Crystal record: TiRh3B (Pm-3m)

This crystal was modelled from HfRh3B (Pm-3m) by replacing Hf by Ti.

Structure relaxed by r2SCAN in the program VASP. Also run on that structure: RPA@r2SCAN (VASP). Relaxed separately: PBEsol (VASP) and the machine-learned potential PET-MAD-S 1.6.

Computing times, on virtual CPUs of a shared AMD EPYC server
Method | k-points | One run
r2SCAN (VASP) | 9×9×9 | not given
PBEsol (VASP) | 9×9×9 | not given
MVS (VASP) | 9×9×9 | not given
rSCAN (GPAW) | 9×9×9 | 3.8 min on 2 CPUs
HSE06 (VASP) | 8×8×8 | not given
RPA@r2SCAN (VASP) | n/a | not given
PET-MAD-S 1.6 | n/a | under 1 s on 1 CPU
PBEsol+DMFT (w2dynamics) | 16×16×16 | not given
One run is the wall time to compute the 5-atom cell from scratch, at fixed geometry with those k-points, plus any analysis of its bands, orbitals and charges, which differs between methods. HSE06 (VASP) takes its exact exchange from every second k-point along each axis. The RPA's time for a cell covers about twenty starts of its program, on the primitive cell and several k-meshes, which count as one run. DMFT's k-points and times are for primitive cells, which can have fewer atoms, and one run covers its bands and all the iterations of its loop.

A machine-learned potential finds that this structure, once disturbed, distorts and gains at least 25 meV per atom. The RPA's numerical error is about 5 meV per atom in a crystal with a clear gap and 15 in one without, or at times three times that, so it doesn't resolve smaller differences.

Cubic, Pm-3m (No. 221), with a = 4.046 Å
B 1b (1/2, 1/2, 1/2)
Rh 3c (0, 1/2, 1/2)
Ti 1a (0, 0, 0)

Property | r2SCAN | PBEsol | RPA@r2SCAN | PET-MAD-S 1.6
Formation energy (eV/atom) | −0.563 | −0.531 | −0.505 | −0.603
Volume per atom (Å³) | 13.25 | 13.04 | n/a | 13.21
Bulk modulus (GPa) | 237 | 242 | n/a | 218
Shear modulus (GPa) | 104 | 108 | n/a | 99
Debye temperature from elasticity (K) | 473 | 479 | n/a | 460
Highest TO phonon at Γ (cm⁻¹) | n/a | 636 | n/a | 620

It has no band gap in r2SCAN. It has none in HSE06 either. Local-orbital vdW-DF2 in the program SIESTA disagrees on the volume per atom, giving 14.52 Å³. Dynamical mean-field theory (PBEsol+DMFT in w2dynamics; U = 4.5 eV and J = 0.67 eV on Rh d; U = 3.7 eV and J = 0.57 eV on Ti d) describes the paramagnet at 600 K. Such results depend on U and J. The paramagnet is a Fermi liquid. It has a mass enhancement of 1.2 and no large unscreened d moment.

At 0 K, PBEsol finds no imaginary vibration at the zone centre, though PET-MAD-S 1.6 finds it unstable, with imaginary vibration in a supercell of 40 atoms (down to 61i cm⁻¹).